Relaxed structures: InAlPSb

In InAlPSb, every Al atom was replaced by B or Ga. Each began in the structure of InAlPSb, and the atoms and the lattice relaxed within its symmetry.

InAlPSb (P21/m), relaxed in LDA (VASP):
{"group": "P2_1/m", "cell": {"a": 3.654, "b": 4.919, "c": 9.689, "beta": 93.35}, "sites": [["Al", "2e", 0.3092, 0.25, 0.5633], ["In", "2e", 0.2307, 0.75, 0.8661], ["P", "2e", 0.2134, 0.75, 0.5945], ["Sb", "2e", 0.2677, 0.75, 0.1728]]}

InAlPSb (P21/m), relaxed in OFR2 (VASP):
{"group": "P2_1/m", "cell": {"a": 3.753, "b": 4.949, "c": 9.776, "beta": 96.23}, "sites": [["Al", "2e", 0.329, 0.25, 0.5642], ["In", "2e", 0.1753, 0.75, 0.8592], ["P", "2e", 0.2123, 0.75, 0.5878], ["Sb", "2e", 0.2968, 0.75, 0.1661]]}

InAlPSb (P21/m), relaxed in HSE06 (our DFT code):
{"group": "P2_1/m", "cell": {"a": 3.748, "b": 5.002, "c": 9.743, "beta": 95.79}, "sites": [["Al", "2e", 0.3208, 0.25, 0.5621], ["In", "2e", 0.1659, 0.75, 0.8594], ["P", "2e", 0.2163, 0.75, 0.5891], ["Sb", "2e", 0.2944, 0.75, 0.1669]]}

InBPSb (P21/m), unstable to distortion according to a learned potential, relaxed in LDA (VASP):
{"group": "P2_1/m", "cell": {"a": 3.168, "b": 5.484, "c": 9.401, "beta": 99.38}, "sites": [["B", "2e", 0.0573, 0.75, 0.6071], ["In", "2e", 0.3607, 0.75, 0.2075], ["P", "2e", 0.4941, 0.25, 0.4987], ["Sb", "2e", 0.1739, 0.75, 0.8462]]}

InBPSb (P21/m), unstable to distortion according to a learned potential, relaxed in OFR2 (VASP):
{"group": "P2_1/m", "cell": {"a": 3.185, "b": 5.605, "c": 9.539, "beta": 99.32}, "sites": [["B", "2e", 0.0524, 0.75, 0.603], ["In", "2e", 0.3587, 0.75, 0.2029], ["P", "2e", 0.4991, 0.25, 0.5034], ["Sb", "2e", 0.1673, 0.75, 0.8401]]}

InBPSb (P21/m), unstable to distortion according to a learned potential, relaxed in r2SCAN (our DFT code) (doubtful: it relaxed to a cell whose proportions differ from the given one's by over 8%):
{"group": "P2_1/m", "cell": {"a": 3.131, "b": 5.92, "c": 9.718, "beta": 95.82}, "sites": [["B", "2e", 0.13, 0.75, 0.6053], ["In", "2e", 0.42, 0.25, 0.7776], ["P", "2e", 0.4033, 0.25, 0.4979], ["Sb", "2e", 0.219, 0.75, 0.8366]]}

InBPSb (P21/m), unstable to distortion according to a learned potential, relaxed in HSE06 (our DFT code):
{"group": "P2_1/m", "cell": {"a": 3.206, "b": 5.589, "c": 9.556, "beta": 99.58}, "sites": [["B", "2e", 0.4492, 0.75, 0.3973], ["In", "2e", 0.1488, 0.75, 0.7956], ["P", "2e", 0.0018, 0.75, 0.5033], ["Sb", "2e", 0.3324, 0.75, 0.1623]]}

InGaPSb (P21/m), relaxed in PBEsol (our DFT code):
{"group": "P2_1/m", "cell": {"a": 3.717, "b": 4.987, "c": 9.791, "beta": 95.85}, "sites": [["Ga", "2e", 0.3302, 0.25, 0.5661], ["In", "2e", 0.2056, 0.75, 0.8603], ["P", "2e", 0.2075, 0.75, 0.5892], ["Sb", "2e", 0.2849, 0.75, 0.1667]]}

InGaPSb (P21/m), relaxed in r2SCAN (our DFT code):
{"group": "P2_1/m", "cell": {"a": 3.799, "b": 5.043, "c": 9.813, "beta": 97.58}, "sites": [["Ga", "2e", 0.3318, 0.25, 0.5661], ["In", "2e", 0.1548, 0.75, 0.853], ["P", "2e", 0.215, 0.75, 0.5846], ["Sb", "2e", 0.305, 0.75, 0.1614]]}

InGaPSb (P21/m), relaxed in HSE06 (our DFT code):
{"group": "P2_1/m", "cell": {"a": 3.763, "b": 5.073, "c": 9.751, "beta": 96.49}, "sites": [["Ga", "2e", 0.3248, 0.25, 0.5645], ["In", "2e", 0.1487, 0.75, 0.8555], ["P", "2e", 0.2147, 0.75, 0.5881], ["Sb", "2e", 0.303, 0.75, 0.1628]]}

InGaPSb (P21/m), held on the lattice of InAlPSb, relaxed in PBEsol (our DFT code):
{"group": "P2_1/m", "cell": {"a": 3.67, "b": 4.955, "c": 9.738, "beta": 93.06}, "sites": [["Ga", "2e", 0.315, 0.25, 0.5633], ["In", "2e", 0.2387, 0.75, 0.8671], ["P", "2e", 0.2043, 0.75, 0.5958], ["Sb", "2e", 0.2679, 0.75, 0.1723]]}

InGaPSb (P21/m), held on the lattice of InAlPSb, relaxed in r2SCAN (our DFT code):
{"group": "P2_1/m", "cell": {"a": 3.809, "b": 4.967, "c": 9.813, "beta": 96.89}, "sites": [["Ga", "2e", 0.3342, 0.25, 0.5659], ["In", "2e", 0.1664, 0.75, 0.8552], ["P", "2e", 0.2091, 0.75, 0.5853], ["Sb", "2e", 0.3022, 0.75, 0.162]]}

InGaPSb (P21/m), held on the lattice of InAlPSb, relaxed in HSE06 (our DFT code):
{"group": "P2_1/m", "cell": {"a": 3.748, "b": 5.003, "c": 9.741, "beta": 95.79}, "sites": [["Ga", "2e", 0.3253, 0.25, 0.5637], ["In", "2e", 0.1715, 0.75, 0.8592], ["P", "2e", 0.2103, 0.75, 0.5902], ["Sb", "2e", 0.2948, 0.75, 0.1645]]}
